GdEuB12 (Fm-3m)

The starting structure is that of EuNdB12 (Fm-3m), with Nd replaced by Gd.

Method
VASP relaxed the atoms and the lattice in PBE+U, with PBE PAW potentials (B, Eu, Gd), a 520 eV cutoff, Gaussian smearing of 0.1 eV, U = 6 eV on Eu f, U = 6 eV on Gd f and 6×6×6 k-points along the computed cell's own vectors. The spins are collinear and spin–orbit coupling is left out, so no moment has an orbital part. An atom's moment is the part within a sphere round it, so the atoms' moments needn't add up to the cell's. In a test, a search of spin orders like the one below ended with antiparallel spins for three in four known antiferromagnets, and with parallel ones for seven in eight ferromagnets.

Computing times, on virtual CPUs of a shared server
Method | k-points | Work | Runs | Total CPU time
PBE+U (VASP) | 6×6×6 | 1 cell of 14 atoms, relaxed | 7 | 5.4 h
A total includes any relaxation, mostly from another method's geometry, and further runs for band edges, spin states, other properties or references, whose cells and meshes can differ.

The PBE+U formation energy is against the pure elements, each relaxed by the same method, and has no fitted corrections. In a test on known compounds, such values lay typically 0.05 eV per atom from measured enthalpies, and over 0.18 in one case of ten. It doesn't show whether the crystal is stable against other compounds.

Structure
The crystal is cubic (Fm-3m). Its 14-atom cell in extended XYZ format, in Å:
14
Lattice="0 4.1407 4.1407 4.1407 0 4.1407 4.1407 4.1407 0" pbc="T T T"
B 0.83 2.07 2.07
B 4.97 6.211 6.211
B 2.07 2.07 3.311
B 6.211 6.211 7.452
B 2.07 0.83 2.07
B 6.211 4.97 6.211
B 2.07 2.07 0.83
B 6.211 6.211 4.97
B 2.07 3.311 2.07
B 6.211 7.452 6.211
B 3.311 2.07 2.07
B 7.452 6.211 6.211
Eu 0 0 0
Gd 4.141 4.141 4.141

Spin moments in μB, in the same order of atoms:
PBE+U: 0.00 0.00 0.00 0.00 0.00 0.00 0.00 0.00 0.00 0.00 0.00 0.00 −6.69 6.90

Results
Property | Method and value
Net spin moment of the 14-atom cell | PBE+U gives 0.22 μB
Formation energy | PBE+U gives −0.447 eV/atom
Volume | PBE+U gives 10.14 Å³ per atom

In PBE+U the state given has antiparallel spins that don't cancel, and no gap or one of under 0.1 eV. Its spins started with sizes of 7 μB on Eu and 7 μB on Gd. The crystal was first relaxed from a start with parallel spins, and two other patterns of signs were then tried at that geometry. The lower lay 9 meV per atom of Eu or Gd below the first state, so it was relaxed in its turn and is the one given. The first had parallel spins, with a net moment of 14.14 μB for this cell. So small a difference leaves the true order open. The relaxation kept the symmetry of the atoms and their starting spins. Any distortions of under 0.02 Å were then averaged out.